Crystal record: Zr3Hf3N4O6 (Amm2)

This crystal was built from Zr3Ti3N4O6 (Amm2; itself made from Ti3N2O3 by substitution) by replacing Ti by Hf.

Structure relaxed by r2SCAN in the program VASP. Also run on that structure: the hybrid HSE06 (VASP). Relaxed separately: PBEsol (VASP) and the machine-learned potential MACE-MPA-0.

Computing times, on virtual CPUs of a shared Intel Xeon server
Method | k-points | One run
r2SCAN (VASP) | 3×9×9 | not given
r2SCAN (GPAW) | 3×9×9 | 59 min on 8 CPUs
PBEsol (VASP) | 3×9×9 | not given
TM (VASP) | 3×9×9 | not given
MS2 (VASP) | 3×9×9 | not given
HSE06 (VASP) | 2×5×5 | not given
MACE-MPA-0 | n/a | under 1 s on 1 CPU
One run is the wall time to compute the 16-atom cell from scratch, at fixed geometry with those k-points, plus any analysis of its bands, orbitals and charges, which differs between methods.

Property | r2SCAN | HSE06 | PBEsol | MACE-MPA-0
Band gap (eV) | 3.47 | 4.28 | 2.98 | n/a
Formation energy (eV/atom) | −3.021 | n/a | −2.814 | −2.786
Volume per atom (Å³) | 14.07 | n/a | 13.91 | 14.46
Bulk modulus (GPa) | n/a | n/a | n/a | 177
Harmonic-mean electron mass (m_e) | 0.977 | n/a | 0.869 | n/a

In r2SCAN the gap is indirect; the valence edge is mainly N p and O p; the conduction edge is mainly Zr d and Hf d.

At 0 K, MACE-MPA-0 finds no imaginary vibration in a supercell of 64 atoms.

The crystal is orthorhombic (Amm2). Its primitive cell in extended XYZ format, in Å:
16
Lattice="10.5716 0 0 0 2.0174 5.2772 0 -2.0174 5.2772" pbc="T T T"
N 3.499 0 3.18
N 7.072 0 3.18
N 1.829 0 7.405
N 8.742 0 7.405
O 0 0 2.594
O 6.677 0 0.451
O 3.895 0 0.451
O 9.124 0 10.084
O 5.286 0 7.922
O 1.448 0 10.084
Hf 5.286 0 2.018
Hf 7.304 0 9.044
Hf 3.268 0 9.044
Zr 8.521 0 1.52
Zr 2.051 0 1.52
Zr 0 0 8.533